Relaxed structures: ZrGa3

In ZrGa3, one Zr atom in 9 was replaced by Sc, Nb or Ta. All runs used one cell of 36 atoms, in which the atoms and the lattice relaxed.

Sc substituting for Zr in ZrGa3 (I4/mmm), 1 in 9, relaxed in PBEsol (GPAW):
{"group": "I4/mmm", "cell": {"a": 11.613, "c": 9.029}, "sites": [["Ga", "2b", 0, 0, 0.5], ["Ga", "4d", 0, 0.5, 0.25], ["Ga", "8h", 0.1659, 0.1659, 0], ["Ga", "8j", 0, 0.3334, 0.5], ["Ga", "16k", 0.1668, 0.3332, 0.25], ["Ga", "16n", 0, 0.1669, 0.2495], ["Sc", "2a", 0, 0, 0], ["Zr", "8h", 0.1663, 0.1663, 0.5], ["Zr", "8i", 0, 0.3331, 0]]}

Nb substituting for Zr in ZrGa3 (I4/mmm), 1 in 9, relaxed in PBEsol (GPAW):
{"group": "I4/mmm", "cell": {"a": 11.562, "c": 9.016}, "sites": [["Ga", "2b", 0, 0, 0.5], ["Ga", "4d", 0, 0.5, 0.25], ["Ga", "8h", 0.1645, 0.1645, 0], ["Ga", "8j", 0, 0.3333, 0.5], ["Ga", "16k", 0.1665, 0.3335, 0.25], ["Ga", "16n", 0, 0.1654, 0.2492], ["Nb", "2a", 0, 0, 0], ["Zr", "8h", 0.1675, 0.1675, 0.5], ["Zr", "8i", 0, 0.3337, 0]]}

Ta substituting for Zr in ZrGa3 (I4/mmm), 1 in 9, relaxed in PBEsol (GPAW):
{"group": "I4/mmm", "cell": {"a": 11.562, "c": 9.014}, "sites": [["Ga", "2b", 0, 0, 0.5], ["Ga", "4d", 0, 0.5, 0.25], ["Ga", "8h", 0.1649, 0.1649, 0], ["Ga", "8j", 0, 0.3334, 0.5], ["Ga", "16k", 0.1664, 0.3336, 0.25], ["Ga", "16n", 0, 0.1653, 0.2492], ["Ta", "2a", 0, 0, 0], ["Zr", "8h", 0.1674, 0.1674, 0.5], ["Zr", "8i", 0, 0.3336, 0]]}

Ta substituting for Zr in ZrGa3 (I4/mmm), 1 in 9, relaxed in r2SCAN (VASP):
{"group": "I4/mmm", "cell": {"a": 11.602, "c": 9.089}, "sites": [["Ga", "2b", 0, 0, 0.5], ["Ga", "4d", 0, 0.5, 0.25], ["Ga", "8h", 0.1644, 0.1644, 0], ["Ga", "8j", 0, 0.3333, 0.5], ["Ga", "16k", 0.1661, 0.3339, 0.25], ["Ga", "16n", 0, 0.1651, 0.249], ["Ta", "2a", 0, 0, 0], ["Zr", "8h", 0.1676, 0.1676, 0.5], ["Zr", "8i", 0, 0.3338, 0]]}
